Computed properties of K2NaI2Br (Immm)

This crystal was derived from K2NaI3 (Immm) by replacing 33.3% of the I by Br in an ordered pattern.

Method
Structure relaxed by HSE06 in our DFT code. Also run on that structure: rSCAN (GPAW). Relaxed separately: r2SCAN (our DFT code) and the machine-learned potential PET-OMat-S.

Computing times, on virtual CPUs of a shared AMD EPYC server
Method | k-points | One run
HSE06 (our DFT code) | 5×5×5 | 33 s on 4 CPUs
r2SCAN (our DFT code) | 5×5×5 | 35 s on 1 CPU
rSCAN (GPAW) | 5×5×5 | not given
TASK (VASP) | 5×5×5 | not given
DD-PBE0 (VASP) | 3×3×3 | not given
PET-OMat-S | n/a | under 1 s on 1 CPU
One run is the wall time to compute the 6-atom cell from scratch, at fixed geometry with those k-points, plus any analysis of its bands, orbitals and charges, which differs between methods. One run of DD-PBE0 (VASP) leaves out the run for its permittivity.

Spin-orbit coupling is left out of the properties listed below, though the crystal holds I. The formation energy's elemental references include the Br2 molecule and the I2 molecule.

Structure
The crystal is orthorhombic (Immm). Its primitive cell in extended XYZ format, in Å:
6
Lattice="-4.7124 0 0 0 6.9704 0 2.3562 -3.4852 -7.1983" pbc="T T T"
Na 0 0 0
K -2.356 3.485 -2.265
K 0 0 -4.933
Br 0 3.485 0
I 0 3.485 -4.982
I -2.356 0 -2.217

K has 2 Br at 3.27 and 4 I at 3.49 to 3.60 Å; Na has 2 Br at 3.49 and 4 I at 3.23 Å.

Properties
Band gap (eV): HSE06 gives 4.85, r2SCAN gives 4.56, rSCAN gives 4.41
Formation energy (eV/atom): HSE06 gives −1.682, r2SCAN gives −1.816, PET-OMat-S gives −1.599
Volume per atom (Å³): HSE06 gives 39.41, r2SCAN gives 38.59, PET-OMat-S gives 40.17
Bulk modulus (GPa): PET-OMat-S gives 12
Harmonic-mean electron mass (m_e): r2SCAN gives 0.340
Shear modulus (GPa): PET-OMat-S gives 6

TASK in the program VASP disagrees on the band gap, giving 7.15 eV. The hybrid DD-PBE0 in the program VASP disagrees on the band gap, giving 6.37 eV.

Stability
At 0 K, HSE06 finds it unstable, with imaginary vibration at the zone centre (down to 66i cm⁻¹).